Computed properties of Ca2MgS3 (P-3m1)

The starting structure is a calculated one from the Open Quantum Materials Database.

r2SCAN: meta-GGA DFT (VASP), gave the structure
G0W0@LDA: many-body GW (ABINIT), at the r2SCAN geometry

Computing times, on virtual CPUs of a shared Intel Xeon server
Method | k-points | One run
r2SCAN (VASP) | 8×8×3 | not given
HLE17 (VASP) | 8×8×3 | not given
GLLB-SC (GPAW) | 8×8×3 | 2.5 min on 2 CPUs
PBE0-1/3 (VASP) | 4×4×2 | not given
HSE06 (VASP) | 4×4×2 | not given
G0W0@LDA (ABINIT) | 4×4×1 | not given
evGW0@r2SCAN (VASP) | 4×4×2 | not given
One run is the wall time to compute the 6-atom cell from scratch, at fixed geometry with those k-points, plus any analysis of its bands, orbitals and charges, which differs between methods.

The G0W0@LDA gap is rough, as its k-mesh is coarse. The formation energy's elemental references include the S8 molecule. For the thermal conductivity, force constants were fitted to randomly displaced supercells, with k-meshes of their own, for the phonons' Boltzmann equation with three-phonon, four-phonon and isotope scattering. The crystal is perfect, ordered and at its 0 K volume, and conduction and scattering by electrons are left out. With r2SCAN or PBEsol, half of about 90 measured crystals came within a fifth and nine in ten within a factor of 2, not counting the softest and most anharmonic, for which no value is given. Heat that tunnels between modes is added, by Wigner's formula. Where no program gave Born charges under r2SCAN, PBEsol's were used, which in eleven tests changed a value by up to 4%. A random alloy can conduct several times less than an ordered one, and tens of times less if its masses differ widely. A learned potential lacks long-range dipole forces, and is typically 10 to 25% from DFT.

Property | r2SCAN | G0W0@LDA
Band gap (eV) | 2.97 | 4.35
Formation energy (eV/atom) | −2.172 | n/a
Volume per atom (Å³) | 21.21 | n/a
Mean lattice thermal conductivity at 300 K (W/(m K)) | 9.09 | n/a

In r2SCAN the gap is indirect; the valence edge is mainly S p; the conduction edge is mainly Ca d. The self-consistent evGW0@r2SCAN in the program VASP gives a band gap of 4.70 eV.

At 0 K, r2SCAN finds no imaginary vibration at the zone centre.

data_Ca2MgS3
_symmetry_space_group_name_H-M 'P-3m1'
_symmetry_Int_Tables_number 164
_cell_length_a 3.914
_cell_length_b 3.914
_cell_length_c 9.595
_cell_angle_alpha 90
_cell_angle_beta 90
_cell_angle_gamma 120
loop_
_atom_site_label
_atom_site_fract_x
_atom_site_fract_y
_atom_site_fract_z
Mg1 0 0 0
S1 0 0 0.5
S2 0.6667 0.3333 0.1486
Ca1 0.3333 0.6667 0.3249